Relaxed structures: SrH2

One point defect at a time was put into SrH2: H interstitial; Li interstitial. The perfect cell has 24 atoms. Its lattice was held, and the atoms relaxed.

SrH2 (Pnma), relaxed in PBE (GPAW):
{"group": "Pnma", "cell": {"a": 6.346, "b": 3.852, "c": 7.292}, "sites": [["H", "4c", 0.0264, 0.75, 0.1786], ["H", "4c", 0.1452, 0.75, 0.5724], ["Sr", "4c", 0.2395, 0.25, 0.3892]]}

A neutral Li interstitial in SrH2 (Pnma), 24-atom cell, spin-polarized, relaxed in r2SCAN (VASP):
25
Lattice="-6.3489 3.8433 0 6.3489 3.8433 0 0 3.8433 -7.3046" pbc="T T T"
H -2.185 8.7 -6.743
H 4.164 8.656 -6.743
Sr 1.71 4.791 -6.528
Sr 1.71 8.722 -6.528
H -0.072 6.757 -6.173
H -0.141 10.6 -5.897
H -3.35 6.757 -4.907
H 2.745 6.757 -4.918
Li 0.603 6.757 -4.658
Sr -1.63 4.744 -4.409
Sr -1.63 8.769 -4.409
H 0.899 5.014 -4.175
H 0.899 8.499 -4.175
H -0.755 6.757 -3.304
H -0.884 2.913 -3.082
Sr 1.538 2.913 -2.866
Sr 1.681 6.757 -2.444
H -2.974 4.849 -2.261
H 3.375 4.821 -2.261
H 0.252 0.923 -1.297
H 0.252 4.904 -1.297
Sr -1.51 2.913 -0.769
Sr -1.625 6.757 -0.827
H 2.26 2.913 -0.539
H -3.862 2.913 -0.346

A neutral Li interstitial in SrH2 (Pnma), 24-atom cell, spin-polarized, relaxed in PBE (GPAW):
25
Lattice="-6.346 3.8516 0 6.346 3.8516 0 0 3.8516 -7.2918" pbc="T T T"
H -2.183 8.718 -6.725
H 4.163 8.676 -6.725
Sr 1.707 4.802 -6.524
Sr 1.707 8.74 -6.524
H -0.055 6.771 -6.192
H -0.138 10.623 -5.88
H -3.341 6.771 -4.901
H 2.733 6.771 -4.92
Li 0.606 6.771 -4.673
Sr -1.633 4.757 -4.388
Sr -1.633 8.785 -4.388
H 0.9 5.021 -4.167
H 0.9 8.521 -4.167
H -0.754 6.771 -3.295
H -0.885 2.92 -3.073
Sr 1.539 2.92 -2.866
Sr 1.681 6.771 -2.441
H 3.369 4.833 -2.242
H -2.977 4.858 -2.242
H 0.246 0.921 -1.303
H 0.246 4.918 -1.303
Sr -1.511 2.92 -0.762
Sr -1.625 6.771 -0.814
H 2.261 2.92 -0.542
H -3.858 2.92 -0.339
